Relaxed structures: InGaO3

In InGaO3, one Ga atom in 6 was replaced by Sc or Ta. All runs used one cell of 30 atoms, in which the atoms and the lattice relaxed.

InGaO3 (P63/mmc), relaxed in HSEsol (our DFT code):
{"group": "P6_3/mmc", "cell": {"a": 3.292, "c": 11.945}, "sites": [["Ga", "2c", "1/3", "2/3", 0.25], ["In", "2a", 0, 0, 0], ["O", "2b", 0, 0, 0.25], ["O", "4f", "1/3", "2/3", 0.0872]]}

Sc substituting for Ga in InGaO3 (P63/mmc), 1 in 6, relaxed in r2SCAN (our DFT code):
{"group": "P-62m", "cell": {"a": 5.78, "c": 12.145}, "sites": [["Ga", "2c", "1/3", "2/3", 0], ["Ga", "3g", 0, 0.3337, 0.5], ["In", "6i", 0, 0.6653, 0.2533], ["O", "2e", 0, 0, 0.1701], ["O", "3f", 0, 0.6513, 0], ["O", "3g", 0, 0.6673, 0.5], ["O", "4h", "1/3", "2/3", 0.1645], ["O", "6i", 0, 0.3346, 0.3392], ["Sc", "1a", 0, 0, 0]]}

Sc substituting for Ga in InGaO3 (P63/mmc), 1 in 6, relaxed in PBEsol (our DFT code):
{"group": "P-62m", "cell": {"a": 5.786, "c": 12.147}, "sites": [["Ga", "2c", "1/3", "2/3", 0], ["Ga", "3g", 0, 0.3338, 0.5], ["In", "6i", 0, 0.6655, 0.2531], ["O", "2e", 0, 0, 0.1699], ["O", "3f", 0, 0.6532, 0], ["O", "3g", 0, 0.6674, 0.5], ["O", "4h", "1/3", "2/3", 0.1644], ["O", "6i", 0, 0.3347, 0.3388], ["Sc", "1a", 0, 0, 0]]}

Sc substituting for Ga in InGaO3 (P63/mmc), 1 in 6, relaxed in HSEsol (our DFT code):
{"group": "P-62m", "cell": {"a": 5.73, "c": 12.037}, "sites": [["Ga", "2c", "1/3", "2/3", 0], ["Ga", "3g", 0, 0.3337, 0.5], ["In", "6i", 0, 0.6652, 0.2532], ["O", "2e", 0, 0, 0.1702], ["O", "3f", 0, 0.6512, 0], ["O", "3g", 0, 0.6672, 0.5], ["O", "4h", "1/3", "2/3", 0.1648], ["O", "6i", 0, 0.3344, 0.3389], ["Sc", "1a", 0, 0, 0]]}

Sc substituting for Ga in InGaO3 (P63/mmc), 1 in 6, relaxed in HSE06 (VASP):
{"group": "P-62m", "cell": {"a": 5.779, "c": 12.163}, "sites": [["Ga", "2c", "1/3", "2/3", 0], ["Ga", "3g", 0, 0.3336, 0.5], ["In", "6i", 0, 0.6653, 0.2533], ["O", "2e", 0, 0, 0.17], ["O", "3f", 0, 0.6509, 0], ["O", "3g", 0, 0.6672, 0.5], ["O", "4h", "1/3", "2/3", 0.1649], ["O", "6i", 0, 0.3344, 0.3389], ["Sc", "1a", 0, 0, 0]]}

Ta substituting for Ga in InGaO3 (P63/mmc), 1 in 6, spin-polarized, relaxed in r2SCAN (our DFT code) (doubtful: the k-mesh, or the interpolation on it, may be too coarse):
{"group": "P-62m", "cell": {"a": 5.853, "c": 12.126}, "sites": [["Ga", "2c", "1/3", "2/3", 0], ["Ga", "3g", 0, 0.332, 0.5], ["In", "6i", 0, 0.6616, 0.2558], ["O", "2e", 0, 0, 0.1639], ["O", "3f", 0, 0.671, 0], ["O", "3g", 0, 0.6649, 0.5], ["O", "4h", "1/3", "2/3", 0.1602], ["O", "6i", 0, 0.33, 0.337], ["Ta", "1a", 0, 0, 0]]}

Ta substituting for Ga in InGaO3 (P63/mmc), 1 in 6, spin-polarized, relaxed in PBEsol (our DFT code):
{"group": "P-62m", "cell": {"a": 5.877, "c": 12.121}, "sites": [["Ga", "2c", "1/3", "2/3", 0], ["Ga", "3g", 0, 0.3317, 0.5], ["In", "6i", 0, 0.6612, 0.2564], ["O", "2e", 0, 0, 0.1633], ["O", "3f", 0, 0.6765, 0], ["O", "3g", 0, 0.6644, 0.5], ["O", "4h", "1/3", "2/3", 0.1603], ["O", "6i", 0, 0.3291, 0.3365], ["Ta", "1a", 0, 0, 0]]}
